Relaxed structures: AgBi2O3F

In AgBi2O3F, one Ag atom in 4 was replaced by Mg, Ca or Pb. All runs used one cell of 28 atoms, in which the atoms and the lattice relaxed.

AgBi2O3F (P21/m), relaxed in r2SCAN+rVV10:
{"group": "P2_1/m", "cell": {"a": 7.607, "b": 3.542, "c": 8.479, "beta": 100.9}, "sites": [["Ag", "2e", 0.0589, 0.75, 0.3776], ["Bi", "2e", 0.1947, 0.75, 0.9849], ["Bi", "2e", 0.4219, 0.25, 0.6757], ["F", "2e", 0.4812, 0.25, 0.1272], ["O", "2e", 0.0842, 0.25, 0.1183], ["O", "2e", 0.1945, 0.25, 0.7887], ["O", "2e", 0.3151, 0.75, 0.5306]]}

Mg substituting for Ag in AgBi2O3F (P21/m), 1 in 4, relaxed in r2SCAN:
28
Lattice="0 -7.2145 0 7.6037 0 -0.1714 -1.7052 -3.6072 8.369" pbc="T T T"
Bi 6.154 -6.298 0.043
Bi 6.154 -2.72 0.043
F 3.559 -6.181 0.939
F 3.559 -2.837 0.939
O 0.482 -6.01 1.196
O 0.482 -3.008 1.196
O 5.72 -0.902 1.604
O 5.833 -4.509 1.795
Bi 3.786 -8.116 2.559
Mg 0.126 -4.509 2.553
Bi 3.929 -4.509 2.68
Ag -0.3 -8.116 3.176
O 4.317 -6.434 3.835
O 4.317 -2.584 3.835
O 1.194 -4.509 4.211
O 1.352 -8.116 4.444
Ag 5.986 -6.458 5.154
Ag 5.986 -2.56 5.154
Bi 1.975 -6.266 5.462
Bi 1.975 -2.752 5.462
O 0.114 -10.066 6.64
O 0.114 -6.167 6.64
F 2.507 -8.116 6.98
O 5.495 -8.116 7.194
F 2.385 -4.509 7.245
O 5.502 -4.509 7.491
Bi -0.016 -4.509 8.133
Bi -0.11 -8.116 8.165

Mg substituting for Ag in AgBi2O3F (P21/m), 1 in 4, relaxed in PBEsol:
28
Lattice="0 -7.2053 0 7.5602 0 -0.1801 -1.7075 -3.6026 8.2591" pbc="T T T"
Bi 6.098 -6.283 0.037
Bi 6.098 -2.724 0.037
F 3.505 -6.224 0.915
F 3.505 -2.783 0.915
O 0.499 -6.026 1.174
O 0.499 -2.981 1.174
O 5.698 -0.901 1.628
O 5.802 -4.503 1.751
Bi 3.733 -8.106 2.547
Mg 0.142 -4.503 2.523
Bi 3.858 -4.503 2.619
Ag -0.286 -8.106 3.166
O 4.225 -6.383 3.845
O 4.225 -2.624 3.845
O 1.307 -4.503 4.119
O 1.427 -8.106 4.309
Ag 5.941 -6.427 5.053
Ag 5.941 -2.58 5.053
Bi 2.005 -6.262 5.4
Bi 2.005 -2.745 5.4
O 0.078 -10.04 6.517
O 0.078 -6.172 6.517
F 2.504 -8.106 6.942
O 5.411 -8.106 7.079
F 2.4 -4.503 7.128
O 5.425 -4.503 7.345
Bi -0.118 -8.106 8.016
Bi -0.068 -4.503 8.048

Mg substituting for Ag in AgBi2O3F (P21/m), 1 in 4, relaxed in r2SCAN+rVV10:
28
Lattice="0 -7.1833 0 7.5469 0 -0.1699 -1.6929 -3.5917 8.2763" pbc="T T T"
Bi 6.084 -6.27 0.03
Bi 6.084 -2.709 0.03
F 3.518 -6.161 0.907
F 3.518 -2.818 0.907
O 0.476 -6.001 1.189
O 0.476 -2.979 1.189
O 5.671 -0.898 1.593
O 5.775 -4.49 1.774
Bi 3.727 -8.081 2.527
Mg 0.119 -4.49 2.534
Bi 3.861 -4.49 2.642
Ag -0.275 -8.081 3.141
O 4.257 -6.401 3.805
O 4.257 -2.578 3.805
O 1.22 -4.49 4.166
O 1.401 -8.081 4.382
Ag 5.951 -6.395 5.079
Ag 5.951 -2.585 5.079
Bi 2.004 -6.235 5.417
Bi 2.004 -2.744 5.417
O 0.121 -10.021 6.563
O 0.121 -6.142 6.563
F 2.505 -8.081 6.947
O 5.445 -8.081 7.091
F 2.38 -4.49 7.217
O 5.444 -4.49 7.366
Bi -0.103 -8.081 8.057
Bi -0.036 -4.49 8.071

Ca substituting for Ag in AgBi2O3F (P21/m), 1 in 4, relaxed in r2SCAN:
28
Lattice="0 -7.2023 0 7.6471 0 -0.0815 -1.6165 -3.6012 8.4514" pbc="T T T"
Bi 6.123 -6.295 0.038
Bi 6.123 -2.708 0.038
F 3.514 -6.424 1.076
O 0.425 -6.065 1.076
O 0.425 -2.938 1.076
F 3.514 -2.579 1.076
O 5.707 -4.501 1.602
O 5.857 -0.9 1.696
Ca 0.037 -4.501 2.749
Bi 3.874 -4.501 2.652
Bi 4.009 -8.103 2.76
Ag -0.238 -8.103 3.258
O 4.573 -6.198 3.864
O 4.573 -2.805 3.864
O 1.493 -4.501 4.469
O 1.388 -8.103 4.588
Ag 6.152 -6.21 5.282
Ag 6.152 -2.793 5.282
Bi 2.104 -6.282 5.661
Bi 2.104 -2.721 5.661
O 0.212 -10.067 6.727
O 0.212 -6.139 6.727
F 2.527 -8.103 7.299
O 5.56 -8.103 7.29
F 2.5 -4.501 7.323
O 5.624 -4.501 7.535
Bi -0.11 -8.103 8.194
Bi -0.004 -4.501 8.315

Ca substituting for Ag in AgBi2O3F (P21/m), 1 in 4, relaxed in PBEsol:
28
Lattice="0 -7.1921 0 7.6035 0 -0.0897 -1.6178 -3.5961 8.3245" pbc="T T T"
Bi 6.073 -6.281 0.045
Bi 6.073 -2.709 0.045
F 3.457 -6.392 1.052
O 0.452 -6.073 1.059
O 0.452 -2.917 1.059
F 3.457 -2.598 1.052
O 5.693 -4.495 1.623
O 5.839 -0.899 1.717
Bi 3.808 -4.495 2.618
Bi 3.938 -8.091 2.728
Ca 0.074 -4.495 2.703
Ag -0.217 -8.091 3.236
O 4.437 -6.207 3.899
O 4.437 -2.783 3.899
O 1.598 -4.495 4.345
O 1.489 -8.091 4.418
Ag 6.101 -6.197 5.162
Ag 6.101 -2.793 5.162
Bi 2.146 -6.274 5.569
Bi 2.146 -2.716 5.569
O 0.178 -6.136 6.563
O 0.178 -2.854 6.563
F 2.522 -8.091 7.217
O 5.472 -8.091 7.164
F 2.507 -4.495 7.222
O 5.543 -4.495 7.386
Bi -0.111 -8.091 8.019
Bi -0.045 -4.495 8.192

Ca substituting for Ag in AgBi2O3F (P21/m), 1 in 4, relaxed in r2SCAN+rVV10:
28
Lattice="0 -7.1723 0 7.5755 0 -0.0794 -1.6004 -3.5862 8.3407" pbc="T T T"
Bi 6.052 -6.269 0.038
Bi 6.052 -2.696 0.038
F 3.47 -6.355 1.012
F 3.47 -2.61 1.012
O 0.423 -6.057 1.087
O 0.423 -2.908 1.087
O 5.643 -4.483 1.603
O 5.783 -0.897 1.676
Bi 3.789 -4.483 2.612
Bi 3.905 -8.069 2.705
Ca 0.03 -4.483 2.746
Ag -0.211 -8.069 3.201
O 4.466 -6.199 3.834
O 4.466 -2.766 3.834
O 1.535 -4.483 4.413
O 1.449 -8.069 4.496
Ag 6.085 -6.222 5.208
Ag 6.085 -2.744 5.208
Bi 2.144 -6.258 5.599
Bi 2.144 -2.708 5.599
O 0.223 -10.009 6.627
O 0.223 -6.128 6.627
F 2.522 -8.069 7.244
O 5.516 -8.069 7.176
F 2.493 -4.483 7.27
O 5.563 -4.483 7.401
Bi -0.082 -8.069 8.089
Bi -0.009 -4.483 8.217

Pb substituting for Ag in AgBi2O3F (P21/m), 1 in 4, relaxed in r2SCAN:
28
Lattice="0 -7.1612 0 7.7998 0 0.0721 -1.4818 -3.5806 8.3137" pbc="T T T"
Bi 6.256 -6.284 0.172
Bi 6.256 -2.668 0.172
F 3.53 -6.532 1.165
O 0.335 -5.988 1.157
O 0.335 -2.964 1.157
F 3.53 -2.42 1.165
O 5.732 -4.476 1.623
O 6.019 -0.895 1.716
Bi 3.831 -4.476 2.709
Bi 4.169 -8.056 2.833
Ag -0.036 -8.056 3.101
Pb -0.304 -4.476 3.06
O 4.602 -6.068 3.939
O 4.602 -2.883 3.939
O 1.734 -8.056 4.424
O 1.918 -4.476 4.435
Ag 6.411 -6.566 5.233
Ag 6.411 -2.386 5.233
Bi 2.37 -6.278 5.641
Bi 2.37 -2.673 5.641
O 0.414 -9.979 6.611
O 0.414 -6.134 6.611
F 2.744 -8.056 7.343
O 5.925 -8.056 7.274
F 2.765 -4.476 7.257
O 5.936 -4.476 7.526
Bi 0.18 -4.476 8.067
Bi 0.002 -8.056 8.201

Pb substituting for Ag in AgBi2O3F (P21/m), 1 in 4, relaxed in PBEsol:
28
Lattice="0 -7.2037 0 7.7079 0 -0.0047 -1.5455 -3.6019 8.2313" pbc="T T T"
Bi 6.135 -6.301 0.069
Bi 6.135 -2.704 0.069
O 0.396 -6.066 1.041
O 0.396 -2.939 1.041
F 3.458 -6.567 1.174
F 3.458 -2.438 1.174
O 5.699 -4.502 1.529
O 5.991 -0.9 1.758
Bi 3.796 -4.502 2.635
Bi 4.125 -8.104 2.818
Pb -0.104 -4.502 2.859
Ag -0.142 -8.104 3.208
O 4.565 -6.112 3.914
O 4.565 -2.893 3.914
O 1.966 -4.502 4.345
O 1.609 -8.104 4.367
Ag 6.284 -6.111 5.139
Ag 6.284 -2.894 5.139
Bi 2.305 -6.315 5.564
Bi 2.305 -2.689 5.564
O 0.283 -6.124 6.473
O 0.283 -2.88 6.473
O 5.622 -8.104 7.109
F 2.608 -4.502 7.178
F 2.561 -8.104 7.298
O 5.742 -4.502 7.318
Bi -0.099 -8.104 7.935
Bi 0.049 -4.502 8.066

Pb substituting for Ag in AgBi2O3F (P21/m), 1 in 4, relaxed in r2SCAN+rVV10:
28
Lattice="0 -7.1299 0 7.7267 0 0.0657 -1.474 -3.5649 8.2223" pbc="T T T"
Bi 6.187 -6.253 0.158
Bi 6.187 -2.66 0.158
F 3.495 -6.469 1.098
F 3.495 -2.444 1.098
O 0.34 -5.977 1.158
O 0.34 -2.935 1.158
O 5.673 -4.456 1.613
O 5.955 -0.891 1.696
Bi 3.754 -4.456 2.652
Bi 4.086 -8.021 2.781
Ag -0.015 -8.021 3.053
Pb -0.307 -4.456 3.067
O 4.521 -6.053 3.893
O 4.521 -2.86 3.893
O 1.75 -8.021 4.372
O 1.91 -4.456 4.397
Ag 6.343 -6.532 5.168
Ag 6.343 -2.38 5.168
Bi 2.385 -6.251 5.595
Bi 2.385 -2.661 5.595
O 0.411 -9.927 6.537
O 0.411 -6.115 6.537
O 5.861 -8.021 7.176
F 2.749 -4.456 7.207
F 2.714 -8.021 7.304
O 5.865 -4.456 7.395
Bi 0.161 -4.456 7.998
Bi 0.021 -8.021 8.106
